Relaxed structures: Mg2Sb3

Films of Mg2Sb3 with (11-20) faces were cut to different thicknesses. Each has the bulk's composition, and bare surfaces. The in-plane lattice was held at the bulk's, and all atoms relaxed.

Mg2Sb3 (P-3m1), relaxed in PBE (VASP):
{"group": "P-3m1", "cell": {"a": 4.779, "c": 7.124}, "sites": [["Mg", "2d", "1/3", "2/3", 0.1609], ["Sb", "1a", 0, 0, 0], ["Sb", "2d", "1/3", "2/3", 0.5844]]}

The (11-20) surface of Mg2Sb3 (P-3m1), 4.8 Å film, relaxed in PBE (VASP):
10
Lattice="7.1248 0 0 0 8.2756 0 0 0 15.3894" pbc="T T F"
Sb 3.077 1.366 6.424
Sb 4.047 6.909 6.424
Sb 0 4.138 6.484
Mg 5.898 1.561 6.877
Mg 1.227 6.715 6.877
Mg 1.227 2.577 8.512
Mg 5.898 5.698 8.512
Sb 0 0 8.905
Sb 4.047 2.771 8.965
Sb 3.077 5.504 8.965

The (11-20) surface of Mg2Sb3 (P-3m1), 7.2 Å film, relaxed in PBE (VASP):
15
Lattice="7.1248 0 0 0 8.2756 0 0 0 17.7788" pbc="T T F"
Sb 2.783 1.224 6.414
Sb 0 4.138 6.41
Sb 4.342 7.051 6.414
Mg 5.712 1.667 6.859
Mg 1.412 6.608 6.859
Sb 0 0 8.889
Sb 3.713 2.581 8.889
Mg 0.913 2.934 8.889
Mg 6.212 5.341 8.889
Sb 3.412 5.695 8.889
Mg 5.712 1.667 10.92
Mg 1.412 6.608 10.92
Sb 2.783 1.224 11.365
Sb 0 4.138 11.369
Sb 4.342 7.051 11.365

The (11-20) surface of Mg2Sb3 (P-3m1), 9.6 Å film, relaxed in PBE (VASP):
20
Lattice="7.1248 0 0 0 8.2756 0 0 0 20.1682" pbc="T T F"
Sb 0 4.138 6.545
Sb 3.104 1.368 6.692
Mg 5.942 1.601 6.709
Mg 1.183 6.674 6.709
Sb 4.02 6.907 6.692
Mg 1.161 2.749 8.75
Mg 5.963 5.526 8.75
Sb 0 0 8.883
Sb 4.364 2.755 9.038
Sb 2.761 5.521 9.038
Sb 2.761 1.383 11.13
Sb 4.364 6.893 11.13
Sb 0 4.138 11.285
Mg 5.963 1.388 11.418
Mg 1.161 6.887 11.418
Mg 1.183 2.536 13.459
Sb 4.02 2.769 13.476
Sb 3.104 5.506 13.476
Mg 5.942 5.739 13.459
Sb 0 0 13.623
